Relaxed structures: RbMnCl2Br

One point defect at a time was put into RbMnCl2Br: Mn vacancy; Br-on-Mn antisite; Rb vacancy. The perfect cell has 40 atoms. Its lattice was held, and the atoms relaxed.

RbMnCl2Br (I4/mcm), spin-polarized, relaxed in r2SCAN:
{"group": "I4/mcm", "cell": {"a": 7.047, "c": 10.831}, "sites": [["Br", "4a", 0, 0, 0.25], ["Cl", "8h", 0.2123, 0.2877, 0.5], ["Mn", "4c", 0, 0, 0], ["Rb", "4b", 0, 0.5, 0.25]]}

RbMnCl2Br (I4/mcm), spin-polarized, relaxed in r2SCAN+rVV10:
{"group": "I4/mcm", "cell": {"a": 6.982, "c": 10.765}, "sites": [["Br", "4a", 0, 0, 0.25], ["Cl", "8h", 0.208, 0.292, 0.5], ["Mn", "4c", 0, 0, 0], ["Rb", "4b", 0, 0.5, 0.25]]}

A neutral Mn vacancy in RbMnCl2Br (I4/mcm), 40-atom cell, spin-polarized, relaxed in r2SCAN:
{"group": "I4/m", "cell": {"a": 9.965, "c": 21.663}, "sites": [["Br", "4e", 0, 0, 0.128], ["Br", "4e", 0, 0, 0.3769], ["Br", "8g", 0, 0.5, 0.123], ["Cl", "8h", 0.0114, 0.725, 0], ["Cl", "8h", 0.015, 0.7467, 0.5], ["Cl", "16i", 0.0419, 0.2522, 0.2523], ["Mn", "2b", 0, 0, 0.5], ["Mn", "4c", 0, 0.5, 0], ["Mn", "4d", 0, 0.5, 0.25], ["Mn", "4e", 0, 0, 0.2462], ["Rb", "16i", 0.2459, 0.2465, 0.1223]]}

A neutral Mn vacancy in RbMnCl2Br (I4/mcm), 40-atom cell, spin-polarized, relaxed in PBEsol:
{"group": "I4/m", "cell": {"a": 9.812, "c": 21.281}, "sites": [["Br", "4e", 0, 0, 0.1298], ["Br", "4e", 0, 0, 0.3754], ["Br", "8g", 0, 0.5, 0.1235], ["Cl", "8h", 0.0061, 0.7269, 0], ["Cl", "8h", 0.0081, 0.7488, 0.5], ["Cl", "16i", 0.0396, 0.2519, 0.2524], ["Mn", "2b", 0, 0, 0.5], ["Mn", "4c", 0, 0.5, 0], ["Mn", "4d", 0, 0.5, 0.25], ["Mn", "4e", 0, 0, 0.2477], ["Rb", "16i", 0.246, 0.2466, 0.1218]]}

A neutral Mn vacancy in RbMnCl2Br (I4/mcm), 40-atom cell, spin-polarized, relaxed in r2SCAN+rVV10:
{"group": "I4/m", "cell": {"a": 9.874, "c": 21.53}, "sites": [["Br", "4e", 0, 0, 0.1263], ["Br", "4e", 0, 0, 0.3767], ["Br", "8g", 0, 0.5, 0.1234], ["Cl", "8h", 0.0189, 0.7267, 0], ["Cl", "8h", 0.0248, 0.7465, 0.5], ["Cl", "16i", 0.0464, 0.2517, 0.2519], ["Mn", "2b", 0, 0, 0.5], ["Mn", "4c", 0, 0.5, 0], ["Mn", "4d", 0, 0.5, 0.25], ["Mn", "4e", 0, 0, 0.2454], ["Rb", "16i", 0.2461, 0.2464, 0.1221]]}

A neutral Br-on-Mn antisite in RbMnCl2Br (I4/mcm), 40-atom cell, spin-polarized, relaxed in r2SCAN:
{"group": "I4/m", "cell": {"a": 9.965, "c": 21.663}, "sites": [["Br", "2a", 0, 0, 0], ["Br", "4e", 0, 0, 0.1359], ["Br", "4e", 0, 0, 0.3773], ["Br", "8g", 0, 0.5, 0.1249], ["Cl", "8h", 0.063, 0.7108, 0], ["Cl", "8h", 0.0634, 0.748, 0.5], ["Cl", "16i", 0.0302, 0.2509, 0.2535], ["Mn", "2b", 0, 0, 0.5], ["Mn", "4c", 0, 0.5, 0], ["Mn", "4d", 0, 0.5, 0.25], ["Mn", "4e", 0, 0, 0.253], ["Rb", "16i", 0.2461, 0.2479, 0.1284]]}

A neutral Br-on-Mn antisite in RbMnCl2Br (I4/mcm), 40-atom cell, spin-polarized, relaxed in PBEsol:
{"group": "I4/m", "cell": {"a": 9.812, "c": 21.281}, "sites": [["Br", "2a", 0, 0, 0], ["Br", "4e", 0, 0, 0.1372], ["Br", "4e", 0, 0, 0.3772], ["Br", "8g", 0, 0.5, 0.1254], ["Cl", "8h", 0.0627, 0.7478, 0.5], ["Cl", "8h", 0.0634, 0.7115, 0], ["Cl", "16i", 0.025, 0.2506, 0.254], ["Mn", "2b", 0, 0, 0.5], ["Mn", "4c", 0, 0.5, 0], ["Mn", "4d", 0, 0.5, 0.25], ["Mn", "4e", 0, 0, 0.2534], ["Rb", "16i", 0.2459, 0.2478, 0.1288]]}

A neutral Br-on-Mn antisite in RbMnCl2Br (I4/mcm), 40-atom cell, spin-polarized, relaxed in r2SCAN+rVV10:
{"group": "I4/m", "cell": {"a": 9.874, "c": 21.53}, "sites": [["Br", "2a", 0, 0, 0], ["Br", "4e", 0, 0, 0.1356], ["Br", "4e", 0, 0, 0.377], ["Br", "8g", 0, 0.5, 0.1251], ["Cl", "8h", 0.0649, 0.7483, 0.5], ["Cl", "8h", 0.0651, 0.7126, 0], ["Cl", "16i", 0.0356, 0.2507, 0.2532], ["Mn", "2b", 0, 0, 0.5], ["Mn", "4c", 0, 0.5, 0], ["Mn", "4d", 0, 0.5, 0.25], ["Mn", "4e", 0, 0, 0.253], ["Rb", "16i", 0.2461, 0.248, 0.1282]]}

A neutral Rb vacancy in RbMnCl2Br (I4/mcm), 40-atom cell, spin-polarized, relaxed in r2SCAN:
{"group": "I-4", "cell": {"a": 9.965, "c": 21.663}, "sites": [["Br", "8g", 0.249, 0.7492, 0.248], ["Br", "8g", 0.2494, 0.7503, 0.0025], ["Cl", "8g", 0.0032, 0.2208, 0.6252], ["Cl", "8g", 0.0038, 0.2151, 0.1229], ["Cl", "8g", 0.0048, 0.7192, 0.8747], ["Cl", "8g", 0.0053, 0.7228, 0.3781], ["Mn", "8g", 0.2465, 0.2532, 0.3738], ["Mn", "8g", 0.2484, 0.2514, 0.1271], ["Rb", "2a", 0, 0, 0], ["Rb", "2b", 0, 0, 0.5], ["Rb", "2d", 0, 0.5, 0.75], ["Rb", "4e", 0, 0, 0.25], ["Rb", "4f", 0, 0.5, 0.0001]]}
